Relaxed structures: SnPtS4

Biaxial strain was applied to SnPtS4 in the (0001) plane. Positive strain is tensile. The atoms and the rest of the lattice relaxed, so that the only stress is the imposed one.

SnPtS4 (P3m1), relaxed in LDA (GPAW):
{"group": "P3m1", "cell": {"a": 3.576, "c": 10.734}, "sites": [["Pt", "1c", "2/3", "1/3", 0.129], ["S", "1a", 0, 0, 0.0191], ["S", "1a", 0, 0, 0.4831], ["S", "1b", "1/3", "2/3", 0.2379], ["S", "1c", "2/3", "1/3", 0.7594], ["Sn", "1b", "1/3", "2/3", 0.6216]]}

SnPtS4 (P3m1), -0.8% biaxial strain in the (0001) plane, relaxed in PBE+D3(BJ) (our DFT code):
{"group": "P3m1", "cell": {"a": 3.581, "c": 11.022}, "sites": [["Pt", "1c", "2/3", "1/3", 0.1275], ["S", "1a", 0, 0, 0.0171], ["S", "1a", 0, 0, 0.486], ["S", "1b", "1/3", "2/3", 0.237], ["S", "1c", "2/3", "1/3", 0.7595], ["Sn", "1b", "1/3", "2/3", 0.623]]}

SnPtS4 (P3m1), -0.8% biaxial strain in the (0001) plane, relaxed in LDA (GPAW):
{"group": "P3m1", "cell": {"a": 3.547, "c": 10.849}, "sites": [["Pt", "1c", "2/3", "1/3", 0.1284], ["S", "1a", 0, 0, 0.0181], ["S", "1a", 0, 0, 0.4842], ["S", "1b", "1/3", "2/3", 0.2376], ["S", "1c", "2/3", "1/3", 0.7594], ["Sn", "1b", "1/3", "2/3", 0.6222]]}

SnPtS4 (P3m1), +0.8% biaxial strain in the (0001) plane, relaxed in PBE+D3(BJ) (our DFT code):
{"group": "P3m1", "cell": {"a": 3.639, "c": 10.829}, "sites": [["Pt", "1c", "2/3", "1/3", 0.1282], ["S", "1a", 0, 0, 0.0188], ["S", "1a", 0, 0, 0.4847], ["S", "1b", "1/3", "2/3", 0.2368], ["S", "1c", "2/3", "1/3", 0.7593], ["Sn", "1b", "1/3", "2/3", 0.6223]]}

SnPtS4 (P3m1), +0.8% biaxial strain in the (0001) plane, relaxed in LDA (GPAW):
{"group": "P3m1", "cell": {"a": 3.604, "c": 10.624}, "sites": [["Pt", "1c", "2/3", "1/3", 0.1294], ["S", "1a", 0, 0, 0.0198], ["S", "1a", 0, 0, 0.4822], ["S", "1b", "1/3", "2/3", 0.2379], ["S", "1c", "2/3", "1/3", 0.7594], ["Sn", "1b", "1/3", "2/3", 0.6213]]}

SnPtS4 (P3m1), +1.6% biaxial strain in the (0001) plane, relaxed in PBE+D3(BJ) (our DFT code):
{"group": "P3m1", "cell": {"a": 3.668, "c": 10.732}, "sites": [["Pt", "1c", "2/3", "1/3", 0.1286], ["S", "1a", 0, 0, 0.0196], ["S", "1a", 0, 0, 0.484], ["S", "1b", "1/3", "2/3", 0.2366], ["S", "1c", "2/3", "1/3", 0.7592], ["Sn", "1b", "1/3", "2/3", 0.622]]}

SnPtS4 (P3m1), +1.6% biaxial strain in the (0001) plane, relaxed in LDA (GPAW):
{"group": "P3m1", "cell": {"a": 3.633, "c": 10.518}, "sites": [["Pt", "1c", "2/3", "1/3", 0.1298], ["S", "1a", 0, 0, 0.0206], ["S", "1a", 0, 0, 0.4814], ["S", "1b", "1/3", "2/3", 0.2378], ["S", "1c", "2/3", "1/3", 0.7594], ["Sn", "1b", "1/3", "2/3", 0.621]]}

SnPtS4 (P3m1), +1.6% biaxial strain in the (0001) plane, relaxed in r2SCAN+D3(BJ) (our DFT code):
{"group": "P3m1", "cell": {"a": 3.652, "c": 11.111}, "sites": [["Pt", "1c", "2/3", "1/3", 0.1272], ["S", "1a", 0, 0, 0.0213], ["S", "1a", 0, 0, 0.4913], ["S", "1b", "1/3", "2/3", 0.2324], ["S", "1c", "2/3", "1/3", 0.7547], ["Sn", "1b", "1/3", "2/3", 0.6231]]}

SnPtS4 (P3m1), +1.6% biaxial strain in the (0001) plane, other dimensions held, relaxed in PBE+D3(BJ) (our DFT code):
{"group": "P3m1", "cell": {"a": 3.668, "c": 10.926}, "sites": [["Pt", "1c", "2/3", "1/3", 0.1282], ["S", "1a", 0, 0, 0.021], ["S", "1a", 0, 0, 0.4865], ["S", "1b", "1/3", "2/3", 0.2347], ["S", "1c", "2/3", "1/3", 0.7574], ["Sn", "1b", "1/3", "2/3", 0.6222]]}

SnPtS4 (P3m1), +1.6% biaxial strain in the (0001) plane, other dimensions held, relaxed in LDA (GPAW):
{"group": "P3m1", "cell": {"a": 3.633, "c": 10.736}, "sites": [["Pt", "1c", "2/3", "1/3", 0.1295], ["S", "1a", 0, 0, 0.0225], ["S", "1a", 0, 0, 0.4842], ["S", "1b", "1/3", "2/3", 0.2357], ["S", "1c", "2/3", "1/3", 0.757], ["Sn", "1b", "1/3", "2/3", 0.621]]}
